AuS2Cl (C2221)

AuS2Cl was derived from AuS2Br (C2221) by replacing Br by Cl.

How was it computed?
The geometry is from HSE06+D3 (VASP, 450 eV cutoff) under symmetry constraints. Single-point runs followed with RPA@r2SCAN (VASP). Values from r2SCAN+D3(BJ) (VASP) follow a separate relaxation.

Computing times, on virtual CPUs of a shared Intel Xeon server
Method | k-points | One run
HSE06+D3 (VASP) | 3×3×4 | 5.5 min on 8 CPUs
r2SCAN+D3(BJ) (VASP) | 4×4×6 | 2.1 min on 1 CPU
SCAN+rVV10 (VASP) | 4×4×6 | 2.6 min on 1 CPU
DD-r2SCANH (VASP) | 2×2×4 | 2.2 min on 4 CPUs
RPA@r2SCAN (VASP) | n/a | 92 min on 16 CPUs
One run is the wall time to compute the 8-atom cell from scratch, at fixed geometry with those k-points, plus any analysis of its bands, orbitals and charges, which differs between methods. One run of DD-r2SCANH (VASP) leaves out the run for its permittivity. Semilocal runs correct the energies, forces and stresses of HSE06+D3 (VASP) for a coarse k-mesh, and a single run's time leaves them out. The RPA's time for a cell covers about twenty starts of its program, on the primitive cell and several k-meshes, which count as one run.

The formation energy's elemental references include the S8 molecule. The RPA's numerical error is about 5 meV per atom in a crystal with a clear gap and 15 in one without, or at times three times that, so it doesn't resolve smaller differences. HSE06+D3 (VASP): In tests on layered crystals, this functional mostly had a layer's own lattice within 1%, but put the layers 2 to 3% too far apart. The HSE06+D3 k-mesh is coarse, which can put its gap about 0.05 eV off.

Where are the atoms?
data_AuS2Cl
_symmetry_space_group_name_H-M 'C2221'
_symmetry_Int_Tables_number 20
_cell_length_a 8.215
_cell_length_b 10.951
_cell_length_c 4.489
_cell_angle_alpha 90
_cell_angle_beta 90
_cell_angle_gamma 90
loop_
_atom_site_label
_atom_site_fract_x
_atom_site_fract_y
_atom_site_fract_z
S1 0.1135 0.3828 0.2961
Cl1 0 0.1216 0.75
Au1 0.7873 0 0

What does the calculation predict?
Band gap (eV): HSE06+D3 gives 1.73, r2SCAN+D3(BJ) gives 1.18
Formation energy (eV/atom): r2SCAN+D3(BJ) gives −0.249, RPA@r2SCAN gives −0.128
Volume per atom (Å³): HSE06+D3 gives 25.24, r2SCAN+D3(BJ) gives 24.22
Harmonic-mean electron mass (m_e): r2SCAN+D3(BJ) gives 0.844

Rev-vdW-DF2 in the program VASP disagrees on the harmonic-mean electron mass, giving 0.447 m_e. Local-orbital LDA in the program SIESTA disagrees on the band gap, giving 0.56 eV.

What is known of its stability?
At 0 K, rev-vdW-DF2 in the program VASP finds almost no stiffness against one strain, though local-orbital LDA in the program SIESTA finds no imaginary vibration at the zone centre.